Relaxed structures: Fe

In pure Fe, one Fe atom in 36 was replaced by Ge, As or Sn. All runs used one cell of 36 atoms, in which the atoms and the lattice relaxed.

Ge substituting for Fe in Fe (P63/mmc), 1 in 36, spin-polarized, relaxed in r2SCAN:
{"group": "P-6m2", "cell": {"a": 7.609, "c": 8.777}, "sites": [["Fe", "1b", 0, 0, 0.5], ["Fe", "1c", "1/3", "2/3", 0], ["Fe", "1d", "1/3", "2/3", 0.5], ["Fe", "1e", "2/3", "1/3", 0], ["Fe", "1f", "2/3", "1/3", 0.5], ["Fe", "6l", 0.3353, 0.0009, 0], ["Fe", "6m", 0.3324, 0.0008, 0.5], ["Fe", "6n", 0.1082, 0.5541, 0.2501], ["Fe", "6n", 0.1121, 0.2241, 0.2496], ["Fe", "6n", 0.4471, 0.2235, 0.2506], ["Ge", "1a", 0, 0, 0]]}

Ge substituting for Fe in Fe (P63/mmc), 1 in 36, spin-polarized, relaxed in PBEsol (doubtful):
{"group": "P-6m2", "cell": {"a": 7.313, "c": 7.766}, "sites": [["Fe", "1b", 0, 0, 0.5], ["Fe", "1c", "1/3", "2/3", 0], ["Fe", "1d", "1/3", "2/3", 0.5], ["Fe", "1e", "2/3", "1/3", 0], ["Fe", "1f", "2/3", "1/3", 0.5], ["Fe", "6l", 0.3407, 0.0016, 0], ["Fe", "6m", 0.335, 0.001, 0.5], ["Fe", "6n", 0.1096, 0.5548, 0.2506], ["Fe", "6n", 0.1132, 0.2263, 0.2558], ["Fe", "6n", 0.4444, 0.2222, 0.2515], ["Ge", "1a", 0, 0, 0]]}

As substituting for Fe in Fe (P63/mmc), 1 in 36, spin-polarized, relaxed in r2SCAN:
{"group": "P-6m2", "cell": {"a": 7.607, "c": 8.786}, "sites": [["As", "1a", 0, 0, 0], ["Fe", "1b", 0, 0, 0.5], ["Fe", "1c", "1/3", "2/3", 0], ["Fe", "1d", "1/3", "2/3", 0.5], ["Fe", "1e", "2/3", "1/3", 0], ["Fe", "1f", "2/3", "1/3", 0.5], ["Fe", "6l", 0.3361, 0.0014, 0], ["Fe", "6m", 0.3327, 0.0011, 0.5], ["Fe", "6n", 0.108, 0.554, 0.25], ["Fe", "6n", 0.1126, 0.2252, 0.2508], ["Fe", "6n", 0.4477, 0.2238, 0.2506]]}

As substituting for Fe in Fe (P63/mmc), 1 in 36, spin-polarized, relaxed in PBEsol (doubtful):
{"group": "P-6m2", "cell": {"a": 7.313, "c": 7.767}, "sites": [["As", "1a", 0, 0, 0], ["Fe", "1b", 0, 0, 0.5], ["Fe", "1c", "1/3", "2/3", 0], ["Fe", "1d", "1/3", "2/3", 0.5], ["Fe", "1e", "2/3", "1/3", 0], ["Fe", "1f", "2/3", "1/3", 0.5], ["Fe", "6l", 0.341, 0.002, 0], ["Fe", "6m", 0.3345, 0.001, 0.5], ["Fe", "6n", 0.1097, 0.5548, 0.2507], ["Fe", "6n", 0.1131, 0.2261, 0.2553], ["Fe", "6n", 0.4447, 0.2223, 0.2519]]}

Sn substituting for Fe in Fe (P63/mmc), 1 in 36, spin-polarized, relaxed in r2SCAN:
{"group": "P-6m2", "cell": {"a": 7.661, "c": 8.816}, "sites": [["Fe", "1b", 0, 0, 0.5], ["Fe", "1c", "1/3", "2/3", 0], ["Fe", "1d", "1/3", "2/3", 0.5], ["Fe", "1e", "2/3", "1/3", 0], ["Fe", "1f", "2/3", "1/3", 0.5], ["Fe", "6l", 0.3452, 0.0009, 0], ["Fe", "6m", 0.3344, 0.003, 0.5], ["Fe", "6n", 0.1086, 0.5543, 0.2515], ["Fe", "6n", 0.1154, 0.2308, 0.2544], ["Fe", "6n", 0.4472, 0.2236, 0.2501], ["Sn", "1a", 0, 0, 0]]}

Sn substituting for Fe in Fe (P63/mmc), 1 in 36, spin-polarized, relaxed in PBEsol (doubtful):
{"group": "P-6m2", "cell": {"a": 7.359, "c": 7.821}, "sites": [["Fe", "1b", 0, 0, 0.5], ["Fe", "1c", "1/3", "2/3", 0], ["Fe", "1d", "1/3", "2/3", 0.5], ["Fe", "1e", "2/3", "1/3", 0], ["Fe", "1f", "2/3", "1/3", 0.5], ["Fe", "6l", 0.3453, 0.0009, 0], ["Fe", "6m", 0.3373, 0.0026, 0.5], ["Fe", "6n", 0.1088, 0.5544, 0.2516], ["Fe", "6n", 0.1158, 0.2317, 0.2623], ["Fe", "6n", 0.4438, 0.2219, 0.2507], ["Sn", "1a", 0, 0, 0]]}
